Relaxed structures: MnFe8Co3Ni4

The amount of Ge in MnFe8Co3Ni4 was varied, by putting it in place of one Ni atom (site 4 of 4) in cells of 32 and 16 atoms. In each cell the atoms and the lattice relaxed.

Ge substituting for Ni (site 4 of 4) in MnFe8Co3Ni4 (P4mm), 12.5% Ge, spin-polarized, relaxed in PBEsol (doubtful):
32
Lattice="-2.4678 2.4678 0 -2.4678 -2.4678 0 2.4678 0 28.1317" pbc="T T T"
Fe -2.468 0 0.032
Fe 0 0 0.032
Ni -1.234 -1.234 1.805
Ni -1.234 1.234 1.803
Fe -2.468 0 3.565
Fe 0 0 3.565
Ni -1.234 -1.234 5.335
Ni -1.234 1.234 5.335
Fe -2.468 0 7.095
Fe 0 0 7.095
Mn -1.234 -1.234 8.826
Mn -1.234 1.234 8.819
Fe -2.468 0 10.535
Fe 0 0 10.535
Co -1.234 -1.234 12.251
Co -1.234 1.234 12.252
Fe -2.468 0 14.003
Fe 0 0 14.003
Ni -1.234 -1.234 15.768
Ni -1.234 1.234 15.765
Fe -2.468 0 17.538
Fe 0 0 17.538
Co -1.234 -1.234 19.288
Co -1.234 1.234 19.281
Fe -2.468 0 20.994
Fe 0 0 20.994
Ge -1.234 -1.234 22.848
Ni -1.234 1.234 22.849
Fe -2.468 0 24.703
Fe 0 0 24.703
Co -1.234 -1.234 26.407
Co -1.234 1.234 26.414

Ge substituting for Ni (site 4 of 4) in MnFe8Co3Ni4 (P4mm), 25% Ge, spin-polarized, relaxed in PBEsol (doubtful):
16
Lattice="2.5174 0 0 0 2.5174 0 0 0 27.4019" pbc="T T T"
Ni 1.259 1.259 1.712
Fe 0 0 3.442
Ni 1.259 1.259 5.175
Fe 0 0 6.899
Mn 1.259 1.259 8.6
Fe 0 0 10.282
Co 1.259 1.259 11.96
Fe 0 0 13.67
Ni 1.259 1.259 15.397
Fe 0 0 17.132
Co 1.259 1.259 18.859
Fe 0 0 20.494
Ge 1.259 1.259 22.254
Fe 0 0 24.014
Co 1.259 1.259 25.647
Fe 0 0 27.381
